Crystal record: K2PtF4 (Fmmm)

K2PtF4 was derived from K2NiF4 (I4/mmm) by replacing Ni by Pt.

How was it computed?
PBEsol: plane-wave DFT (GPAW), gave the structure
PET-OMat-S: machine-learned potential, relaxed for itself

Computing times, on virtual CPUs of a shared server
Method | k-points | One run
PBEsol (GPAW) | 6×6×5 | 4.2 min on 8 CPUs
LAK (VASP) | 6×6×5 | not given
PET-OMat-S | n/a | under 1 s on 1 CPU
One run is the wall time to compute the 14-atom cell from scratch, at fixed geometry with those k-points, plus any analysis of its bands, orbitals and charges, which differs between methods.

A machine-learned potential finds that this structure, once disturbed, distorts and gains at least 155 meV per atom. The relaxed crystal lies within 0.1 Å of the higher symmetry I4/mmm. In a test of crystals so near a higher symmetry, about one in twenty had stopped over 1 meV per atom short of its minimum.

Where are the atoms?
data_K2PtF4
_symmetry_space_group_name_H-M 'Fmmm'
_symmetry_Int_Tables_number 69
_cell_length_a 6.295
_cell_length_b 6.34
_cell_length_c 12.463
_cell_angle_alpha 90
_cell_angle_beta 90
_cell_angle_gamma 90
loop_
_atom_site_label
_atom_site_fract_x
_atom_site_fract_y
_atom_site_fract_z
F1 0.25 0.25 0
F2 0 0 0.1626
K1 0 0 0.3657
Pt1 0 0 0

K has 5 F at 2.53 to 2.79 Å; Pt has 6 F at 2.03 to 2.23 Å.

What does the calculation predict?
Property | PBEsol | PET-OMat-S
Formation energy (eV/atom) | −1.894 | n/a
Volume per atom (Å³) | 17.76 | 18.80
Bulk modulus (GPa) | n/a | 39

It has no band gap in PBEsol.

What is known of its stability?
At 0 K, local-orbital LDA in the program SIESTA finds it unstable, with imaginary vibration at the zone centre (down to 424i cm⁻¹).